Relaxed structures: Tl3H2F

In Tl3H2F at 1.5 GPa, every F atom was replaced by Cl or Br. Each began in the structure of Tl3H2F, and the atoms and the lattice relaxed at 1.5 GPa within its symmetry.

Tl3H2F (Immm), at 1.5 GPa, relaxed in PBEsol (our DFT code) (doubtful):
{"group": "Immm", "cell": {"a": 3.518, "b": 5.296, "c": 11.183}, "sites": [["F", "2d", 0, 0.5, 0], ["H", "4j", 0, 0.5, 0.3781], ["Tl", "2a", 0, 0, 0], ["Tl", "4i", 0, 0, 0.3182]]}

Tl3H2F (Immm), at 1.5 GPa, relaxed in HSE06 (our DFT code):
{"group": "Immm", "cell": {"a": 3.571, "b": 5.474, "c": 11.322}, "sites": [["F", "2d", 0, 0.5, 0], ["H", "4j", 0, 0.5, 0.3831], ["Tl", "2a", 0, 0, 0], ["Tl", "4i", 0, 0, 0.3196]]}

Tl3H2F (Immm), at 1.5 GPa, relaxed in LDA (CP2K):
{"group": "Immm", "cell": {"a": 3.4, "b": 5.206, "c": 11.343}, "sites": [["F", "2d", 0, 0.5, 0], ["H", "4j", 0, 0.5, 0.385], ["Tl", "2a", 0, 0, 0], ["Tl", "4i", 0, 0, 0.3174]]}

Tl3H2Cl (Immm), at 1.5 GPa, relaxed in PBEsol (our DFT code) (doubtful):
{"group": "Immm", "cell": {"a": 3.428, "b": 5.787, "c": 12.024}, "sites": [["Cl", "2d", 0, 0.5, 0], ["H", "4j", 0, 0.5, 0.3937], ["Tl", "2a", 0, 0, 0], ["Tl", "4i", 0, 0, 0.2832]]}

Tl3H2Cl (Immm), at 1.5 GPa, relaxed in r2SCAN (our DFT code):
{"group": "Immm", "cell": {"a": 3.472, "b": 5.905, "c": 12.236}, "sites": [["Cl", "2d", 0, 0.5, 0], ["H", "4j", 0, 0.5, 0.396], ["Tl", "2a", 0, 0, 0], ["Tl", "4i", 0, 0, 0.2843]]}

Tl3H2Cl (Immm), at 1.5 GPa, relaxed in HSE06 (our DFT code):
{"group": "Immm", "cell": {"a": 3.577, "b": 6.005, "c": 11.972}, "sites": [["Cl", "2d", 0, 0.5, 0], ["H", "4j", 0, 0.5, 0.3909], ["Tl", "2a", 0, 0, 0], ["Tl", "4i", 0, 0, 0.2858]]}

Tl3H2Cl (Immm), at 1.5 GPa, relaxed in LDA (CP2K):
{"group": "Immm", "cell": {"a": 3.396, "b": 5.723, "c": 11.937}, "sites": [["Cl", "2d", 0, 0.5, 0], ["H", "4j", 0, 0.5, 0.3949], ["Tl", "2a", 0, 0, 0], ["Tl", "4i", 0, 0, 0.2831]]}

Tl3H2Br (Immm), at 1.5 GPa, relaxed in PBEsol (our DFT code) (doubtful):
{"group": "Immm", "cell": {"a": 3.459, "b": 5.947, "c": 12.219}, "sites": [["Br", "2d", 0, 0.5, 0], ["H", "4j", 0, 0.5, 0.3957], ["Tl", "2a", 0, 0, 0], ["Tl", "4i", 0, 0, 0.2767]]}

Tl3H2Br (Immm), at 1.5 GPa, relaxed in r2SCAN (our DFT code):
{"group": "Immm", "cell": {"a": 3.51, "b": 6.074, "c": 12.423}, "sites": [["Br", "2d", 0, 0.5, 0], ["H", "4j", 0, 0.5, 0.3975], ["Tl", "2a", 0, 0, 0], ["Tl", "4i", 0, 0, 0.2773]]}

Tl3H2Br (Immm), at 1.5 GPa, relaxed in HSE06 (our DFT code):
{"group": "Immm", "cell": {"a": 3.598, "b": 6.163, "c": 12.198}, "sites": [["Br", "2d", 0, 0.5, 0], ["H", "4j", 0, 0.5, 0.3927], ["Tl", "2a", 0, 0, 0], ["Tl", "4i", 0, 0, 0.2786]]}

Tl3H2Br (Immm), at 1.5 GPa, relaxed in LDA (CP2K):
{"group": "Immm", "cell": {"a": 3.427, "b": 5.888, "c": 12.145}, "sites": [["Br", "2d", 0, 0.5, 0], ["H", "4j", 0, 0.5, 0.3971], ["Tl", "2a", 0, 0, 0], ["Tl", "4i", 0, 0, 0.276]]}
